Relaxed structures: In4Ga4SSe7

In In4Ga4SSe7, every In atom was replaced by Li, Na, K or Tl. Each began in the structure of In4Ga4SSe7, and the atoms and the lattice relaxed within its symmetry.

In4Ga4SSe7 (P3m1), relaxed in r2SCAN+D3(BJ) (VASP):
{"group": "P3m1", "cell": {"a": 3.857, "c": 33.02}, "sites": [["Ga", "1b", "1/3", "2/3", 0.0836], ["Ga", "1b", "1/3", "2/3", 0.5798], ["Ga", "1c", "2/3", "1/3", 0.4208], ["Ga", "1c", "2/3", "1/3", 0.9171], ["In", "1b", "1/3", "2/3", 0.1627], ["In", "1b", "1/3", "2/3", 0.6589], ["In", "1c", "2/3", "1/3", 0.3416], ["In", "1c", "2/3", "1/3", 0.838], ["S", "1b", "1/3", "2/3", 0.4495], ["Se", "1b", "1/3", "2/3", 0.3006], ["Se", "1b", "1/3", "2/3", 0.797], ["Se", "1b", "1/3", "2/3", 0.951], ["Se", "1c", "2/3", "1/3", 0.0497], ["Se", "1c", "2/3", "1/3", 0.2037], ["Se", "1c", "2/3", "1/3", 0.546], ["Se", "1c", "2/3", "1/3", 0.6999]]}

Li4Ga4SSe7 (P3m1), unstable to distortion according to a learned potential, relaxed in PBE+D3(BJ) (GPAW):
{"group": "P3m1", "cell": {"a": 3.743, "c": 26.106}, "sites": [["Ga", "1b", "1/3", "2/3", 0.107], ["Ga", "1b", "1/3", "2/3", 0.6037], ["Ga", "1c", "2/3", "1/3", 0.3976], ["Ga", "1c", "2/3", "1/3", 0.8934], ["Li", "1b", "1/3", "2/3", 0.2217], ["Li", "1b", "1/3", "2/3", 0.7185], ["Li", "1c", "2/3", "1/3", 0.2821], ["Li", "1c", "2/3", "1/3", 0.7788], ["S", "1b", "1/3", "2/3", 0.4435], ["Se", "1b", "1/3", "2/3", 0.3223], ["Se", "1b", "1/3", "2/3", 0.8193], ["Se", "1b", "1/3", "2/3", 0.9447], ["Se", "1c", "2/3", "1/3", 0.0556], ["Se", "1c", "2/3", "1/3", 0.181], ["Se", "1c", "2/3", "1/3", 0.5527], ["Se", "1c", "2/3", "1/3", 0.6781]]}

Na4Ga4SSe7 (P3m1), unstable to distortion according to a learned potential, relaxed in PBE+D3(BJ) (GPAW):
{"group": "P3m1", "cell": {"a": 3.754, "c": 33.328}, "sites": [["Ga", "1b", "1/3", "2/3", 0.0779], ["Ga", "1b", "1/3", "2/3", 0.5748], ["Ga", "1c", "2/3", "1/3", 0.4259], ["Ga", "1c", "2/3", "1/3", 0.9226], ["Na", "1b", "1/3", "2/3", 0.1658], ["Na", "1b", "1/3", "2/3", 0.6629], ["Na", "1c", "2/3", "1/3", 0.3377], ["Na", "1c", "2/3", "1/3", 0.8347], ["S", "1b", "1/3", "2/3", 0.4587], ["Se", "1b", "1/3", "2/3", 0.2798], ["Se", "1b", "1/3", "2/3", 0.7768], ["Se", "1b", "1/3", "2/3", 0.9603], ["Se", "1c", "2/3", "1/3", 0.0402], ["Se", "1c", "2/3", "1/3", 0.2238], ["Se", "1c", "2/3", "1/3", 0.5375], ["Se", "1c", "2/3", "1/3", 0.7207]]}

K4Ga4SSe7 (P3m1), unstable to distortion according to a learned potential, relaxed in PBE+D3(BJ) (GPAW):
{"group": "P3m1", "cell": {"a": 3.908, "c": 35.506}, "sites": [["Ga", "1b", "1/3", "2/3", 0.0712], ["Ga", "1b", "1/3", "2/3", 0.5677], ["Ga", "1c", "2/3", "1/3", 0.4331], ["Ga", "1c", "2/3", "1/3", 0.9292], ["K", "1b", "1/3", "2/3", 0.1644], ["K", "1b", "1/3", "2/3", 0.6609], ["K", "1c", "2/3", "1/3", 0.3396], ["K", "1c", "2/3", "1/3", 0.8361], ["S", "1b", "1/3", "2/3", 0.4617], ["Se", "1b", "1/3", "2/3", 0.2761], ["Se", "1b", "1/3", "2/3", 0.7725], ["Se", "1b", "1/3", "2/3", 0.9628], ["Se", "1c", "2/3", "1/3", 0.0376], ["Se", "1c", "2/3", "1/3", 0.228], ["Se", "1c", "2/3", "1/3", 0.5345], ["Se", "1c", "2/3", "1/3", 0.7245]]}

Tl4Ga4SSe7 (P3m1), relaxed in PBE+D3(BJ) (GPAW):
{"group": "P3m1", "cell": {"a": 3.918, "c": 32.502}, "sites": [["Ga", "1b", "1/3", "2/3", 0.0824], ["Ga", "1b", "1/3", "2/3", 0.5785], ["Ga", "1c", "2/3", "1/3", 0.4221], ["Ga", "1c", "2/3", "1/3", 0.9183], ["S", "1b", "1/3", "2/3", 0.4509], ["Se", "1b", "1/3", "2/3", 0.2966], ["Se", "1b", "1/3", "2/3", 0.793], ["Se", "1b", "1/3", "2/3", 0.9529], ["Se", "1c", "2/3", "1/3", 0.048], ["Se", "1c", "2/3", "1/3", 0.2079], ["Se", "1c", "2/3", "1/3", 0.5441], ["Se", "1c", "2/3", "1/3", 0.7039], ["Tl", "1b", "1/3", "2/3", 0.1632], ["Tl", "1b", "1/3", "2/3", 0.6593], ["Tl", "1c", "2/3", "1/3", 0.3412], ["Tl", "1c", "2/3", "1/3", 0.8375]]}

Li4Ga4SSe7 (P3m1), held on the lattice of In4Ga4SSe7, relaxed in r2SCAN+D3(BJ) (VASP):
{"group": "P3m1", "cell": {"a": 3.858, "c": 33.018}, "sites": [["Ga", "1b", "1/3", "2/3", 0.1402], ["Ga", "1b", "1/3", "2/3", 0.6301], ["Ga", "1c", "2/3", "1/3", 0.3713], ["Ga", "1c", "2/3", "1/3", 0.86], ["Li", "1b", "1/3", "2/3", 0.23], ["Li", "1b", "1/3", "2/3", 0.7199], ["Li", "1c", "2/3", "1/3", 0.2804], ["Li", "1c", "2/3", "1/3", 0.7701], ["S", "1b", "1/3", "2/3", 0.406], ["Se", "1b", "1/3", "2/3", 0.3097], ["Se", "1b", "1/3", "2/3", 0.7996], ["Se", "1b", "1/3", "2/3", 0.8988], ["Se", "1c", "2/3", "1/3", 0.1014], ["Se", "1c", "2/3", "1/3", 0.2006], ["Se", "1c", "2/3", "1/3", 0.5914], ["Se", "1c", "2/3", "1/3", 0.6905]]}

Li4Ga4SSe7 (P3m1), held on the lattice of In4Ga4SSe7, relaxed in PBE+D3(BJ) (GPAW):
{"group": "P3m1", "cell": {"a": 3.87, "c": 32.616}, "sites": [["Ga", "1b", "1/3", "2/3", 0.1399], ["Ga", "1b", "1/3", "2/3", 0.6292], ["Ga", "1c", "2/3", "1/3", 0.3722], ["Ga", "1c", "2/3", "1/3", 0.8603], ["Li", "1b", "1/3", "2/3", 0.2306], ["Li", "1b", "1/3", "2/3", 0.7199], ["Li", "1c", "2/3", "1/3", 0.2806], ["Li", "1c", "2/3", "1/3", 0.7696], ["S", "1b", "1/3", "2/3", 0.4082], ["Se", "1b", "1/3", "2/3", 0.3106], ["Se", "1b", "1/3", "2/3", 0.8], ["Se", "1b", "1/3", "2/3", 0.9005], ["Se", "1c", "2/3", "1/3", 0.0997], ["Se", "1c", "2/3", "1/3", 0.2002], ["Se", "1c", "2/3", "1/3", 0.589], ["Se", "1c", "2/3", "1/3", 0.6896]]}
